Relaxed structures: BaCd2P2

Biaxial strain was applied to BaCd2P2 in the (11-20) plane. Positive strain is tensile. Indices refer to the conventional cell of the ordered crystal (P-3m1). The atoms and the rest of the lattice relaxed, so that the only stress is the imposed one.

BaCd2P2 (P-3m1), -0.5% biaxial strain in the (11-20) plane, relaxed in PBE (VASP):
{"group": "C2/m", "cell": {"a": 7.671, "b": 4.464, "c": 7.563, "beta": 90.0}, "sites": [["Ba", "2a", 0, 0, 0], ["Cd", "4i", 0.1674, 0.5, 0.6315], ["P", "4i", 0.1665, 0.5, 0.2645]]}

BaCd2P2 (P-3m1), +0.5% biaxial strain in the (11-20) plane, relaxed in PBE (VASP):
{"group": "C2/m", "cell": {"a": 7.748, "b": 4.439, "c": 7.639, "beta": 90.0}, "sites": [["Ba", "2a", 0, 0, 0], ["Cd", "4i", 0.166, 0.5, 0.631], ["P", "4i", 0.1668, 0.5, 0.2654]]}

BaCd2P2 (P-3m1), +1% biaxial strain in the (11-20) plane, relaxed in PBE (VASP):
{"group": "C2/m", "cell": {"a": 7.786, "b": 4.427, "c": 7.677, "beta": 90.0}, "sites": [["Ba", "2a", 0, 0, 0], ["Cd", "4i", 0.1654, 0.5, 0.6308], ["P", "4i", 0.167, 0.5, 0.2659]]}

BaCd2P2 (P-3m1), +1% biaxial strain in the (11-20) plane, other dimensions held, relaxed in PBE (VASP):
{"group": "C2/m", "cell": {"a": 7.786, "b": 4.451, "c": 7.677, "beta": 90.0}, "sites": [["Ba", "2a", 0, 0, 0], ["Cd", "4i", 0.1659, 0.5, 0.6309], ["P", "4i", 0.1668, 0.5, 0.266]]}
